Relaxed structures from a DFT study of interstitial N in ZrO2 (Pca21)

They can include metastable forms and reference structures, such as a clean host or a free molecule. Learned potentials proposed many of the starting structures, and made any amorphous part.

A periodic cell (NO64Zr32, net moment 1 μB), relaxed in HSE06:
97
Lattice="10.5722 0 0 5.2861 -10.1442 0 5.2861 0 -10.1948" pbc="T T T"
Zr 18.68 -6.276 -10.183
Zr 10.716 -3.887 -10.18
Zr 13.344 -1.224 -10.176
Zr 10.605 -9.07 -10.122
Zr 13.476 -6.145 -10.07
O 19.875 -10.027 -8.885
O 14.609 -9.947 -8.94
O 12.002 -5.253 -8.88
O 17.319 -5.262 -8.914
O 9.368 -4.913 -8.907
O 14.685 -4.87 -8.891
O 6.655 -0.265 -8.91
O 11.975 -0.191 -8.93
O 16.563 -7.97 -8.359
O 8.635 -7.301 -8.391
O 6.006 -2.913 -8.36
O 11.287 -2.872 -8.375
O 8.641 -2.21 -8.408
O 13.917 -2.225 -8.348
O 11.17 -8.069 -8.169
O 13.939 -7.19 -8.18
Zr 13.015 -8.945 -7.66
Zr 10.383 -1.193 -7.661
Zr 18.322 -8.983 -7.637
Zr 10.403 -6.281 -7.619
Zr 15.724 -6.274 -7.604
Zr 7.778 -3.895 -7.637
Zr 13.044 -3.9 -7.604
Zr 5.131 -1.23 -7.625
O 9.142 -9.997 -6.372
O 14.41 -9.978 -6.384
O 9.142 -4.919 -6.361
O 6.505 -0.203 -6.358
O 11.777 -0.21 -6.399
O 6.512 -5.264 -6.345
O 11.779 -5.276 -6.341
O 14.438 -4.894 -6.335
O 7.23 -7.987 -5.84
O 12.535 -7.985 -5.768
O 9.868 -7.277 -5.82
O 15.182 -7.263 -5.777
O 7.221 -2.887 -5.827
O 12.494 -2.912 -5.815
O 4.581 -2.238 -5.827
O 9.855 -2.222 -5.844
Zr 10.756 -8.963 -5.114
Zr 16.007 -8.988 -5.125
Zr 8.111 -6.295 -5.09
Zr 13.406 -6.279 -5.076
Zr 5.465 -3.919 -5.077
Zr 10.726 -3.909 -5.077
Zr 8.094 -1.2 -5.096
Zr 13.398 -1.24 -5.136
O 9.376 -10.021 -3.862
O 11.992 -0.264 -3.879
O 14.655 -9.992 -3.818
O 6.746 -5.283 -3.793
O 12.025 -5.27 -3.805
O 9.372 -4.934 -3.81
O 14.684 -4.929 -3.792
O 6.725 -0.198 -3.818
O 6.02 -7.984 -3.37
O 8.72 -7.351 -3.374
O 11.299 -7.969 -3.257
O 6.013 -2.885 -3.284
O 11.279 -2.906 -3.264
O 3.363 -2.226 -3.293
O 8.656 -2.223 -3.276
O 13.954 -7.29 -3.244
Zr 7.801 -9.067 -2.747
Zr 5.133 -1.213 -2.55
Zr 13.049 -8.976 -2.549
Zr 5.172 -6.305 -2.532
Zr 10.42 -6.279 -2.529
Zr 7.767 -3.907 -2.533
Zr 13.07 -3.913 -2.542
Zr 10.404 -1.215 -2.539
O 14.39 -10.01 -1.259
O 9.112 -9.943 -1.314
O 7.391 -7.603 -1.255
O 11.808 -5.258 -1.263
O 6.476 -5.19 -1.251
O 3.854 -4.923 -1.255
O 9.19 -4.853 -1.277
O 6.476 -0.188 -1.275
O 1.202 -0.081 -1.311
O 1.926 -2.845 -0.753
O 12.53 -7.972 -0.72
O 4.648 -7.312 -0.708
O 9.915 -7.231 -0.656
O 7.216 -2.878 -0.728
O 4.565 -2.193 -0.74
O 9.879 -2.181 -0.697
Zr 10.742 -8.959 -0.002
N 7.232 -8.015 -0.007
Zr 10.775 -3.881 -0.002
Zr 2.794 -1.153 -0.016

A periodic cell (NO64Zr32, charge -1), relaxed in HSE06:
97
Lattice="10.5722 0 0 5.2861 -10.1442 0 5.2861 0 -10.1948" pbc="T T T"
Zr 10.713 -3.881 -10.177
Zr 13.366 -1.202 -10.193
Zr 10.67 -9.003 -10.117
Zr 13.414 -6.235 -10.075
N 12.468 -8.019 -10.037
O 14.623 -9.974 -8.952
O 19.885 -10.008 -8.908
O 11.981 -5.252 -8.866
O 17.304 -5.268 -8.914
O 9.359 -4.913 -8.911
O 14.661 -4.884 -8.899
O 6.646 -0.323 -8.9
O 11.981 -0.191 -8.942
O 16.553 -7.971 -8.367
O 8.638 -7.291 -8.391
O 11.29 -2.874 -8.371
O 8.644 -2.221 -8.406
O 13.92 -2.22 -8.358
O 5.988 -2.934 -8.348
O 13.928 -7.166 -8.128
O 11.13 -8.126 -8.038
Zr 18.33 -8.983 -7.659
Zr 13.013 -8.947 -7.711
Zr 10.388 -1.194 -7.666
Zr 10.401 -6.277 -7.607
Zr 15.719 -6.264 -7.608
Zr 7.77 -3.894 -7.644
Zr 13.052 -3.906 -7.618
Zr 5.13 -1.22 -7.641
O 9.151 -9.992 -6.385
O 14.421 -9.973 -6.411
O 9.147 -4.916 -6.37
O 6.524 -0.219 -6.363
O 11.792 -0.21 -6.41
O 6.516 -5.263 -6.342
O 11.789 -5.274 -6.337
O 14.446 -4.882 -6.333
O 7.245 -7.982 -5.859
O 9.873 -7.253 -5.786
O 15.201 -7.252 -5.774
O 7.234 -2.892 -5.823
O 12.506 -2.905 -5.819
O 4.591 -2.228 -5.819
O 9.866 -2.216 -5.844
O 12.56 -7.994 -5.745
Zr 10.778 -8.957 -5.141
Zr 16.018 -8.986 -5.145
Zr 8.109 -6.288 -5.088
Zr 13.422 -6.285 -5.075
Zr 5.47 -3.914 -5.07
Zr 10.741 -3.904 -5.077
Zr 8.102 -1.189 -5.112
Zr 13.405 -1.227 -5.134
O 9.39 -10.011 -3.871
O 11.998 -0.252 -3.879
O 14.663 -9.989 -3.842
O 6.764 -5.267 -3.786
O 12.038 -5.264 -3.805
O 9.384 -4.924 -3.821
O 14.701 -4.934 -3.786
O 6.734 -0.193 -3.826
O 6.02 -7.973 -3.406
O 8.705 -7.328 -3.36
O 11.293 -7.966 -3.26
O 6.015 -2.877 -3.282
O 11.285 -2.9 -3.267
O 3.364 -2.222 -3.293
O 8.657 -2.218 -3.281
O 13.957 -7.288 -3.242
Zr 7.803 -9.043 -2.715
Zr 13.052 -8.97 -2.558
Zr 5.136 -1.203 -2.561
Zr 5.194 -6.326 -2.512
Zr 10.408 -6.277 -2.533
Zr 7.779 -3.899 -2.521
Zr 13.072 -3.91 -2.538
Zr 10.409 -1.201 -2.546
O 14.397 -10.009 -1.293
O 9.127 -9.948 -1.319
O 11.8 -5.262 -1.265
O 3.847 -4.908 -1.253
O 9.178 -4.868 -1.288
O 6.48 -0.187 -1.284
O 1.22 -0.118 -1.304
O 7.282 -7.69 -1.238
O 6.465 -5.182 -1.244
O 12.515 -7.97 -0.724
O 4.589 -7.291 -0.723
O 9.895 -7.247 -0.674
O 1.923 -2.861 -0.742
O 7.215 -2.866 -0.724
O 4.563 -2.192 -0.746
O 9.875 -2.192 -0.71
Zr 10.734 -8.963 -0.015
Zr 13.387 -6.27 0.001
Zr 10.748 -3.898 -0.002
Zr 2.785 -1.153 -0.028

A periodic cell (NO64Zr32, charge -3), relaxed in HSE06:
97
Lattice="10.5722 0 0 5.2861 -10.1442 0 5.2861 0 -10.1948" pbc="T T T"
Zr 18.636 -6.277 -10.169
Zr 15.984 -3.898 -10.179
Zr 10.658 -3.835 -10.185
Zr 8.07 -1.043 -10.183
Zr 10.965 -8.872 -10.074
Zr 13.37 -6.568 -10.04
N 12.961 -8.575 -9.718
O 14.777 -10.142 -8.931
O 19.948 -9.962 -8.949
O 11.956 -5.35 -8.94
O 17.273 -5.272 -8.905
O 9.325 -4.887 -8.902
O 14.637 -4.936 -8.914
O 12.044 -0.189 -8.934
O 6.606 -0.447 -8.831
O 16.504 -7.977 -8.378
O 11.305 -2.938 -8.358
O 8.657 -2.255 -8.387
O 13.932 -2.239 -8.381
O 8.578 -7.229 -8.319
O 5.941 -2.975 -8.319
O 11.114 -8.043 -8.066
O 13.897 -7.096 -8.002
Zr 18.359 -8.973 -7.684
Zr 13.025 -8.948 -7.678
Zr 13.066 -3.972 -7.682
Zr 10.374 -6.234 -7.613
Zr 15.719 -6.247 -7.589
Zr 7.744 -3.879 -7.648
Zr 10.443 -1.26 -7.623
Zr 5.095 -1.211 -7.636
O 9.134 -9.978 -6.399
O 14.439 -9.996 -6.416
O 11.804 -5.257 -6.359
O 9.142 -4.883 -6.358
O 11.815 -0.211 -6.405
O 6.509 -5.248 -6.321
O 14.452 -4.85 -6.327
O 6.495 -0.169 -6.34
O 7.239 -7.954 -5.898
O 12.507 -2.878 -5.86
O 9.87 -7.224 -5.777
O 15.196 -7.238 -5.759
O 7.226 -2.859 -5.837
O 4.586 -2.2 -5.786
O 9.868 -2.212 -5.804
O 12.544 -7.954 -5.665
Zr 16.024 -8.986 -5.181
Zr 10.762 -8.92 -5.102
Zr 8.091 -6.266 -5.092
Zr 10.769 -3.893 -5.078
Zr 8.082 -1.173 -5.103
Zr 13.398 -1.203 -5.116
Zr 13.45 -6.259 -5.042
Zr 5.461 -3.896 -5.032
O 9.373 -9.979 -3.872
O 14.657 -9.972 -3.869
O 12.01 -0.188 -3.853
O 6.796 -5.241 -3.784
O 12.047 -5.235 -3.795
O 9.401 -4.895 -3.82
O 14.713 -4.912 -3.769
O 6.726 -0.164 -3.814
O 5.983 -7.963 -3.507
O 8.698 -7.311 -3.367
O 11.292 -2.863 -3.287
O 6.018 -2.823 -3.308
O 3.351 -2.21 -3.301
O 8.64 -2.191 -3.283
O 11.278 -7.94 -3.229
O 13.963 -7.271 -3.178
Zr 7.704 -8.91 -2.61
Zr 5.11 -1.162 -2.576
Zr 10.388 -1.172 -2.562
Zr 13.046 -8.955 -2.545
Zr 10.382 -6.236 -2.535
Zr 7.762 -3.878 -2.47
Zr 13.068 -3.87 -2.491
Zr 5.241 -6.377 -2.406
O 9.149 -9.943 -1.356
O 6.882 -7.409 -1.395
O 14.383 -10.012 -1.346
O 11.739 -5.232 -1.254
O 6.317 -4.976 -1.336
O 9.095 -4.936 -1.273
O 6.468 -0.176 -1.277
O 1.202 -0.118 -1.311
O 3.768 -4.929 -1.23
O 4.522 -2.188 -0.785
O 9.854 -2.219 -0.759
O 12.486 -7.97 -0.702
O 9.867 -7.284 -0.728
O 1.903 -2.822 -0.713
O 7.204 -2.804 -0.695
O 4.55 -7.265 -0.568
Zr 10.705 -8.998 -0.008
Zr 8.12 -1.148 -0.013

A periodic cell (NO64Zr32, charge -2, net moment 1 μB), relaxed in HSE06:
97
Lattice="10.5722 0 0 5.2861 -10.1442 0 5.2861 0 -10.1948" pbc="T T T"
Zr 18.637 -6.268 -10.168
Zr 15.997 -3.893 -10.179
Zr 10.681 -3.848 -10.176
Zr 10.87 -8.911 -10.092
Zr 13.37 -6.441 -10.075
N 12.947 -8.492 -9.897
O 14.704 -10.057 -8.924
O 19.935 -9.965 -8.942
O 11.963 -5.323 -8.905
O 17.273 -5.261 -8.898
O 9.331 -4.884 -8.897
O 14.632 -4.918 -8.906
O 12.014 -0.184 -8.936
O 6.629 -0.368 -8.833
O 16.52 -7.964 -8.383
O 11.292 -2.912 -8.356
O 8.644 -2.23 -8.39
O 13.923 -2.222 -8.372
O 8.586 -7.238 -8.33
O 5.954 -2.943 -8.332
O 11.128 -8.04 -8.112
O 13.906 -7.146 -8.09
Zr 18.34 -8.968 -7.673
Zr 12.997 -8.939 -7.667
Zr 13.053 -3.939 -7.652
Zr 10.372 -6.234 -7.606
Zr 15.713 -6.25 -7.597
Zr 7.747 -3.874 -7.64
Zr 5.101 -1.206 -7.632
Zr 10.411 -1.225 -7.64
O 9.128 -9.979 -6.394
O 14.406 -9.981 -6.409
O 9.133 -4.889 -6.353
O 11.793 -0.204 -6.402
O 11.788 -5.254 -6.345
O 6.498 -5.246 -6.321
O 14.437 -4.866 -6.325
O 6.489 -0.167 -6.341
O 7.23 -7.953 -5.889
O 15.177 -7.251 -5.782
O 9.866 -7.238 -5.786
O 7.22 -2.862 -5.829
O 12.505 -2.88 -5.843
O 4.584 -2.206 -5.795
O 9.863 -2.204 -5.817
O 12.54 -7.961 -5.73
Zr 16.016 -8.981 -5.167
Zr 10.75 -8.93 -5.097
Zr 8.091 -6.271 -5.085
Zr 10.756 -3.887 -5.072
Zr 8.085 -1.178 -5.098
Zr 13.394 -1.205 -5.115
Zr 13.436 -6.265 -5.044
Zr 5.456 -3.899 -5.036
O 9.375 -9.988 -3.869
O 14.656 -9.977 -3.855
O 6.786 -5.253 -3.771
O 12.049 -5.237 -3.793
O 9.396 -4.9 -3.81
O 14.717 -4.931 -3.766
O 6.727 -0.172 -3.813
O 12.011 -0.193 -3.849
O 5.991 -7.957 -3.488
O 8.701 -7.319 -3.359
O 11.296 -7.939 -3.255
O 6.017 -2.853 -3.287
O 11.295 -2.869 -3.278
O 3.362 -2.219 -3.298
O 8.644 -2.198 -3.279
O 13.966 -7.279 -3.196
Zr 7.733 -8.948 -2.613
Zr 5.123 -1.175 -2.569
Zr 10.393 -1.183 -2.557
Zr 13.052 -8.96 -2.54
Zr 10.397 -6.246 -2.534
Zr 7.769 -3.883 -2.482
Zr 13.075 -3.881 -2.5
Zr 5.236 -6.368 -2.422
O 9.164 -9.97 -1.36
O 14.41 -9.993 -1.313
O 6.917 -7.506 -1.343
O 11.758 -5.232 -1.253
O 6.392 -5.063 -1.273
O 9.111 -4.93 -1.263
O 6.482 -0.174 -1.276
O 1.203 -0.142 -1.3
O 3.803 -4.924 -1.232
O 4.537 -2.19 -0.761
O 12.49 -7.963 -0.71
O 9.883 -7.26 -0.731
O 1.914 -2.833 -0.711
O 7.203 -2.821 -0.701
O 9.852 -2.216 -0.748
O 4.546 -7.274 -0.591
Zr 10.704 -8.976 -0.012
Zr 8.106 -1.158 -0.006
Zr 2.786 -1.076 -0.006

A periodic cell (NO64Zr32, charge +3), relaxed in DD-RSH-CAM:
97
Lattice="10.5722 0 0 5.2861 -10.1442 0 5.2861 0 -10.1948" pbc="T T T"
Zr 18.671 -6.29 -10.175
Zr 16.071 -3.841 -10.19
Zr 8.118 -1.196 -10.166
Zr 13.383 -1.24 -10.186
Zr 16.109 -9.109 -10.106
Zr 10.634 -9.012 -10.084
N 14.161 -7.989 -10.053
Zr 10.654 -3.841 -10.144
O 19.942 -10.023 -8.887
O 12.004 -5.167 -8.856
O 17.331 -5.247 -8.911
O 9.389 -4.967 -8.908
O 14.652 -4.894 -8.918
O 6.725 -0.204 -8.896
O 12.043 -0.16 -8.899
O 14.682 -10.106 -8.836
O 13.889 -7.431 -8.824
O 8.666 -2.302 -8.456
O 11.313 -7.948 -8.388
O 16.562 -7.933 -8.384
O 8.668 -7.347 -8.427
O 6.011 -2.888 -8.388
O 11.287 -2.837 -8.4
O 13.93 -2.226 -8.383
Zr 18.322 -8.954 -7.583
Zr 10.392 -6.294 -7.601
Zr 15.784 -6.221 -7.623
Zr 7.781 -3.893 -7.616
Zr 13.031 -3.828 -7.561
Zr 5.094 -1.253 -7.617
Zr 10.395 -1.24 -7.564
Zr 12.974 -9.096 -7.545
O 6.454 -5.25 -6.359
O 9.088 -4.955 -6.362
O 14.391 -4.949 -6.386
O 6.442 -0.172 -6.354
O 9.091 -10.003 -6.35
O 14.347 -10.029 -6.303
O 11.742 -5.236 -6.339
O 11.711 -0.143 -6.339
O 15.052 -7.352 -6.003
O 12.443 -7.917 -5.906
O 12.435 -2.832 -5.851
O 4.511 -2.252 -5.864
O 7.163 -7.92 -5.826
O 9.804 -7.312 -5.841
O 7.173 -2.863 -5.844
O 9.783 -2.263 -5.847
Zr 10.721 -8.94 -5.072
Zr 15.977 -8.945 -5.069
Zr 8.074 -6.276 -5.053
Zr 13.366 -6.274 -5.106
Zr 5.427 -3.884 -5.082
Zr 10.712 -3.878 -5.08
Zr 13.357 -1.195 -5.086
Zr 8.069 -1.225 -5.029
O 9.352 -9.965 -3.823
O 14.681 -9.988 -3.777
O 6.718 -5.226 -3.815
O 12.007 -5.245 -3.81
O 9.369 -4.907 -3.845
O 14.639 -4.92 -3.833
O 12.017 -0.18 -3.813
O 6.72 -0.139 -3.804
O 13.984 -7.332 -3.365
O 6.079 -7.91 -3.277
O 11.31 -7.899 -3.303
O 11.293 -2.854 -3.294
O 6.022 -2.832 -3.326
O 3.38 -2.22 -3.319
O 8.67 -2.196 -3.266
O 8.706 -7.277 -3.245
Zr 7.821 -9.014 -2.632
Zr 5.096 -6.271 -2.56
Zr 10.467 -6.184 -2.638
Zr 7.737 -3.829 -2.595
Zr 5.115 -1.183 -2.551
Zr 13.063 -8.966 -2.527
Zr 13.052 -3.87 -2.543
Zr 10.439 -1.163 -2.503
O 9.159 -10.003 -1.293
O 11.747 -5.256 -1.258
O 6.449 -5.221 -1.272
O 3.808 -4.943 -1.27
O 9.181 -4.795 -1.337
O 6.514 -0.246 -1.255
O 1.21 0.001 -1.253
O 14.393 -9.986 -1.237
O 12.457 -7.947 -0.762
O 4.65 -7.325 -0.766
O 1.912 -2.823 -0.782
O 4.552 -2.224 -0.785
O 7.231 -2.947 -0.707
O 9.882 -2.168 -0.709
O 7.697 -7.852 -0.591
O 9.811 -7.169 -0.469
Zr 8.006 -5.779 -0.034

A periodic cell (NO64Zr32, charge +2, net moment 1 μB), relaxed in DD-RSH-CAM:
97
Lattice="10.5722 0 0 5.2861 -10.1442 0 5.2861 0 -10.1948" pbc="T T T"
Zr 13.379 -6.287 -10.186
Zr 10.732 -3.889 -10.17
Zr 8.094 -1.192 -10.184
O 19.918 -10.059 -9
O 6.714 0.001 -8.963
O 14.69 -9.992 -8.904
O 17.327 -5.269 -8.905
O 9.327 -4.94 -8.901
O 14.679 -4.936 -8.903
O 11.982 -0.247 -8.918
O 12.018 -5.291 -8.834
N 10.3 -7.895 -8.704
O 16.706 -7.908 -8.423
O 9.057 -7.49 -8.373
O 13.902 -7.333 -8.4
O 11.272 -2.94 -8.352
O 6.02 -2.826 -8.439
O 8.643 -2.194 -8.386
O 13.943 -2.231 -8.419
O 11.08 -7.969 -7.671
Zr 5.136 -1.171 -7.656
Zr 18.245 -9.112 -7.605
Zr 13.162 -9.021 -7.58
Zr 15.708 -6.264 -7.622
Zr 7.715 -3.853 -7.65
Zr 13.109 -3.86 -7.608
Zr 10.406 -1.246 -7.637
Zr 10.435 -5.913 -7.41
O 9.161 -9.952 -6.396
O 14.441 -10.011 -6.368
O 6.477 -5.222 -6.368
O 14.428 -4.918 -6.355
O 6.514 -0.176 -6.385
O 11.778 -0.158 -6.388
O 11.82 -5.127 -6.257
O 9.113 -4.813 -6.332
O 7.245 -7.921 -5.893
O 15.165 -7.301 -5.877
O 7.2 -2.848 -5.87
O 4.578 -2.212 -5.893
O 12.569 -7.953 -5.764
O 12.513 -2.802 -5.839
O 9.871 -2.187 -5.81
O 9.877 -7.109 -5.654
Zr 10.772 -8.895 -5.111
Zr 16.041 -8.944 -5.069
Zr 5.465 -3.861 -5.077
Zr 8.075 -1.194 -5.085
Zr 13.436 -1.183 -5.077
Zr 8.082 -6.27 -5.03
Zr 13.419 -6.254 -5.04
Zr 10.759 -3.796 -4.978
O 12.057 -0.146 -3.862
O 9.418 -9.954 -3.823
O 14.679 -9.982 -3.848
O 6.752 -5.215 -3.788
O 12.064 -5.212 -3.768
O 9.394 -4.885 -3.779
O 14.706 -4.907 -3.805
O 6.747 -0.137 -3.828
O 6.038 -7.938 -3.312
O 11.305 -7.918 -3.288
O 13.971 -7.285 -3.326
O 6.047 -2.828 -3.309
O 11.355 -2.844 -3.269
O 3.411 -2.209 -3.319
O 8.679 -2.242 -3.33
O 8.634 -7.267 -3.245
Zr 7.806 -8.972 -2.552
Zr 13.041 -8.923 -2.572
Zr 10.392 -1.209 -2.602
Zr 5.147 -6.275 -2.539
Zr 10.405 -6.26 -2.54
Zr 7.778 -3.889 -2.518
Zr 13.102 -3.86 -2.525
Zr 5.151 -1.178 -2.541
O 1.237 -0.261 -1.356
O 9.13 -9.99 -1.26
O 14.406 -10.032 -1.35
O 11.783 -5.252 -1.253
O 3.849 -4.916 -1.267
O 9.126 -4.925 -1.25
O 6.492 -0.155 -1.271
O 6.473 -5.254 -1.227
O 4.465 -7.347 -0.876
O 12.484 -7.924 -0.758
O 9.836 -2.24 -0.792
O 7.133 -7.951 -0.737
O 9.828 -7.31 -0.743
O 1.937 -2.885 -0.725
O 7.182 -2.889 -0.731
O 4.557 -2.228 -0.746
Zr 5.378 -9.091 -0.271
Zr 13.336 -6.211 -0.094
Zr 10.743 -8.961 0
Zr 10.722 -3.883 0.001
Zr 8.086 -1.229 -0.016

A periodic cell (NO64Zr32, charge +1), relaxed in DD-RSH-CAM:
97
Lattice="10.5722 0 0 5.2861 -10.1442 0 5.2861 0 -10.1948" pbc="T T T"
Zr 16.026 -8.956 -10.186
Zr 13.365 -6.282 -10.183
Zr 10.734 -3.89 -10.161
Zr 16.02 -3.882 -10.186
Zr 8.095 -1.186 -10.179
O 19.937 -10.045 -8.982
O 6.721 -0.022 -8.952
O 14.689 -9.989 -8.901
O 17.341 -5.266 -8.905
O 12.056 -5.238 -8.857
O 9.342 -4.92 -8.916
O 14.701 -4.939 -8.908
O 12.006 -0.222 -8.912
N 10.38 -7.644 -8.772
O 16.693 -7.911 -8.418
O 8.974 -7.5 -8.432
O 13.882 -7.323 -8.391
O 11.285 -2.899 -8.366
O 6.03 -2.826 -8.431
O 8.647 -2.194 -8.387
O 13.954 -2.235 -8.415
Zr 5.146 -1.165 -7.652
Zr 18.292 -9.085 -7.617
Zr 13.116 -9.005 -7.574
O 11.053 -8.039 -7.63
Zr 15.715 -6.269 -7.628
Zr 7.748 -3.87 -7.646
Zr 13.103 -3.866 -7.61
Zr 10.409 -1.228 -7.634
Zr 10.452 -6.028 -7.45
O 9.153 -9.973 -6.383
O 14.429 -10.005 -6.366
O 6.481 -5.228 -6.371
O 9.114 -4.858 -6.35
O 14.441 -4.913 -6.363
O 6.525 -0.213 -6.357
O 11.781 -0.158 -6.383
O 11.838 -5.162 -6.281
O 7.248 -7.925 -5.889
O 15.165 -7.303 -5.882
O 7.211 -2.864 -5.857
O 4.575 -2.22 -5.887
O 12.51 -2.814 -5.838
O 9.866 -2.203 -5.821
O 12.577 -7.98 -5.736
O 9.873 -7.131 -5.624
Zr 10.769 -8.903 -5.117
Zr 16.042 -8.95 -5.08
Zr 13.413 -6.254 -5.065
Zr 5.468 -3.866 -5.087
Zr 8.084 -1.199 -5.08
Zr 13.425 -1.188 -5.074
Zr 8.09 -6.27 -5.04
Zr 10.756 -3.832 -5.018
O 9.416 -9.96 -3.82
O 14.69 -9.987 -3.835
O 6.75 -5.214 -3.798
O 12.056 -5.22 -3.779
O 9.393 -4.885 -3.782
O 14.695 -4.906 -3.814
O 6.759 -0.138 -3.813
O 12.057 -0.146 -3.849
O 6.037 -7.929 -3.33
O 11.299 -7.927 -3.271
O 13.963 -7.282 -3.346
O 11.34 -2.853 -3.29
O 6.037 -2.828 -3.311
O 3.402 -2.211 -3.311
O 8.671 -2.235 -3.313
O 8.625 -7.26 -3.225
Zr 13.046 -8.913 -2.559
Zr 5.139 -6.272 -2.553
Zr 10.404 -1.216 -2.591
Zr 7.792 -8.962 -2.539
Zr 10.403 -6.265 -2.536
Zr 7.774 -3.889 -2.526
Zr 13.085 -3.864 -2.529
Zr 5.147 -1.176 -2.536
O 9.121 -9.987 -1.259
O 14.401 -10.035 -1.325
O 11.777 -5.246 -1.25
O 3.838 -4.924 -1.275
O 1.216 -0.238 -1.335
O 6.483 -0.153 -1.262
O 6.462 -5.251 -1.237
O 9.115 -4.923 -1.249
O 4.44 -7.37 -0.931
O 12.476 -7.92 -0.751
O 9.841 -2.241 -0.784
O 7.124 -7.945 -0.731
O 9.824 -7.304 -0.734
O 1.935 -2.874 -0.737
O 7.191 -2.878 -0.744
O 4.559 -2.226 -0.745
Zr 5.35 -9.06 -0.213
Zr 13.366 -6.224 -0.067
Zr 8.087 -1.229 -0.001

A periodic cell (NO64Zr32, net moment 1 μB), relaxed in DD-RSH-CAM:
97
Lattice="10.5722 0 0 5.2861 -10.1442 0 5.2861 0 -10.1948" pbc="T T T"
Zr 16.029 -8.957 -10.179
Zr 18.675 -6.279 -10.169
Zr 10.709 -3.879 -10.166
Zr 16.057 -3.874 -10.186
Zr 8.075 -1.162 -10.191
Zr 13.341 -1.228 -10.155
Zr 10.6 -9.067 -10.11
Zr 13.484 -6.153 -10.056
O 14.632 -9.969 -8.93
O 19.898 -10.047 -8.863
O 12.028 -5.229 -8.875
O 17.345 -5.244 -8.906
O 9.394 -4.935 -8.899
O 14.713 -4.897 -8.88
O 6.676 -0.243 -8.898
O 11.995 -0.174 -8.919
O 16.583 -7.95 -8.387
O 8.656 -7.326 -8.415
O 6.021 -2.891 -8.382
O 11.305 -2.85 -8.397
O 13.935 -2.255 -8.376
O 8.655 -2.23 -8.43
O 11.196 -8.043 -8.194
O 13.965 -7.224 -8.211
Zr 18.327 -8.98 -7.624
Zr 13.018 -8.945 -7.641
Zr 10.408 -6.286 -7.604
Zr 15.729 -6.288 -7.587
Zr 7.783 -3.89 -7.626
Zr 13.046 -3.894 -7.587
Zr 5.137 -1.235 -7.607
Zr 10.385 -1.202 -7.643
O 9.117 -10.017 -6.355
O 14.385 -10.002 -6.372
O 9.116 -4.938 -6.354
O 11.75 -0.187 -6.391
O 11.755 -5.258 -6.335
O 6.492 -5.241 -6.337
O 14.413 -4.916 -6.328
O 6.477 -0.183 -6.345
O 7.208 -7.956 -5.871
O 7.205 -2.863 -5.852
O 9.84 -2.245 -5.861
O 12.518 -7.962 -5.794
O 9.851 -7.304 -5.844
O 15.162 -7.286 -5.8
O 12.474 -2.889 -5.837
O 4.566 -2.262 -5.845
Zr 10.756 -8.953 -5.09
Zr 15.998 -8.985 -5.112
Zr 8.108 -6.3 -5.077
Zr 13.404 -6.288 -5.056
Zr 5.462 -3.915 -5.063
Zr 10.722 -3.905 -5.064
Zr 13.395 -1.252 -5.119
Zr 8.088 -1.204 -5.079
O 12.017 -0.244 -3.876
O 9.396 -10.033 -3.845
O 14.679 -10.013 -3.801
O 6.77 -5.267 -3.786
O 12.048 -5.254 -3.795
O 9.398 -4.954 -3.805
O 14.709 -4.95 -3.785
O 6.745 -0.179 -3.805
O 6.037 -7.967 -3.398
O 8.738 -7.379 -3.4
O 11.317 -7.942 -3.277
O 13.971 -7.31 -3.263
O 6.033 -2.863 -3.307
O 11.296 -2.882 -3.286
O 3.382 -2.252 -3.316
O 8.668 -2.245 -3.296
Zr 7.813 -9.065 -2.733
Zr 13.053 -8.969 -2.535
Zr 5.185 -6.315 -2.518
Zr 10.42 -6.28 -2.515
Zr 7.77 -3.905 -2.518
Zr 13.074 -3.91 -2.526
Zr 5.14 -1.22 -2.533
Zr 10.407 -1.223 -2.522
O 9.085 -9.966 -1.301
O 7.362 -7.547 -1.291
O 6.442 -5.154 -1.253
O 11.784 -5.241 -1.259
O 9.169 -4.868 -1.265
O 6.45 -0.165 -1.266
O 1.174 -0.068 -1.306
O 14.371 -10.019 -1.238
O 3.832 -4.942 -1.247
O 1.913 -2.828 -0.771
O 7.197 -2.848 -0.754
O 4.548 -2.214 -0.763
O 12.519 -7.95 -0.74
O 4.637 -7.332 -0.73
O 9.898 -7.256 -0.679
O 9.862 -2.202 -0.718
N 7.209 -7.993 -0.066
